Crystal record: CsGeSe3 (P-1)

This crystal was modelled from CsSnSe3 (P-1) by replacing Sn by Ge.

We optimised the atoms and lattice with plane-wave r2SCAN in our DFT code, keeping the symmetry. We then ran the hybrid HSE06 (VASP) on the result. For comparison we relaxed it with PBEsol (our DFT code) and the machine-learned potential PET-MAD-S 1.6+D3(BJ).

Computing times, on virtual CPUs of a shared AMD EPYC server
Method | k-points | One run
r2SCAN (our DFT code) | 4×4×4 | 1.7 min on 1 CPU
PBEsol (our DFT code) | 4×4×4 | 75 s on 1 CPU
rSCAN (VASP) | 4×4×4 | not given
TASK (GPAW) | 4×4×4 | not given
HSE06 (VASP) | 3×2×2 | not given
DSH (our DFT code) | 3×2×2 | 1.7 min on 1 CPU
PET-MAD-S 1.6+D3(BJ) | n/a | under 1 s on 1 CPU
One run is the wall time to compute the 10-atom cell from scratch, at fixed geometry with those k-points, plus any analysis of its bands, orbitals and charges, which differs between methods. One run of DSH (our DFT code) leaves out the run for its permittivity.

Property | r2SCAN | HSE06 | PBEsol | PET-MAD-S 1.6+D3(BJ)
Band gap (eV) | 1.69 | 2.28 | 1.30 | n/a
Formation energy (eV/atom) | −0.743 | n/a | −0.628 | −0.749
Volume per atom (Å³) | 34.51 | n/a | 32.56 | 32.64
Mean static permittivity | 9.2 | n/a | 12.4 | n/a
Bulk modulus (GPa) | n/a | n/a | 14 | 16
Harmonic-mean electron mass (m_e) | 0.542 | n/a | n/a | n/a

In r2SCAN the gap is indirect; the valence edge is mainly Se p. The hybrid DSH in our DFT code disagrees on the band gap, giving 2.86 eV.

At 0 K, r2SCAN finds no imaginary vibration at the zone centre.

data_CsGeSe3
_symmetry_space_group_name_H-M 'P-1'
_symmetry_Int_Tables_number 2
_cell_length_a 7.027
_cell_length_b 7.501
_cell_length_c 7.828
_cell_angle_alpha 102.47
_cell_angle_beta 101.48
_cell_angle_gamma 114.95
loop_
_atom_site_label
_atom_site_fract_x
_atom_site_fract_y
_atom_site_fract_z
Se1 0.1859 0.6489 0.5914
Se2 0.2386 0.2049 0.677
Se3 0.3163 0.9078 0.2204
Ge1 0.1485 0.8883 0.4423
Cs1 0.2147 0.3395 0.1752

Ge has 4 Se at 2.28 to 2.42 Å.